Relaxed structures: Cd3Pb5O8

In Cd3Pb5O8, every Cd atom was replaced by Mg, Zn or Ge. Each began in the structure of Cd3Pb5O8, and the atoms and the lattice relaxed within its symmetry.

Cd3Pb5O8 (Imm2), unstable to distortion according to a learned potential, relaxed in PBEsol (VASP):
{"group": "Imm2", "cell": {"a": 5.837, "b": 5.886, "c": 17.947}, "sites": [["Cd", "2a", 0, 0, 0.2211], ["Cd", "2a", 0, 0, 0.9566], ["Cd", "2b", 0, 0.5, 0.786], ["O", "8e", 0.2467, 0.2454, 0.4941], ["O", "8e", 0.249, 0.2369, 0.7529], ["Pb", "2a", 0, 0, 0.4308], ["Pb", "2a", 0, 0, 0.6885], ["Pb", "2b", 0, 0.5, 0.0569], ["Pb", "2b", 0, 0.5, 0.3167], ["Pb", "2b", 0, 0.5, 0.5555]]}

Ge3Pb5O8 (Imm2), held on the lattice of Cd3Pb5O8, relaxed in PBEsol (VASP):
{"group": "Imm2", "cell": {"a": 5.837, "b": 5.886, "c": 17.95}, "sites": [["Ge", "2a", 0, 0, 0.2065], ["Ge", "2a", 0, 0, 0.9482], ["Ge", "2b", 0, 0.5, 0.8003], ["O", "8e", 0.2384, 0.2359, 0.9935], ["O", "8e", 0.2481, 0.2251, 0.2531], ["Pb", "2a", 0, 0, 0.4332], ["Pb", "2a", 0, 0, 0.6955], ["Pb", "2b", 0, 0.5, 0.0562], ["Pb", "2b", 0, 0.5, 0.3155], ["Pb", "2b", 0, 0.5, 0.5584]]}
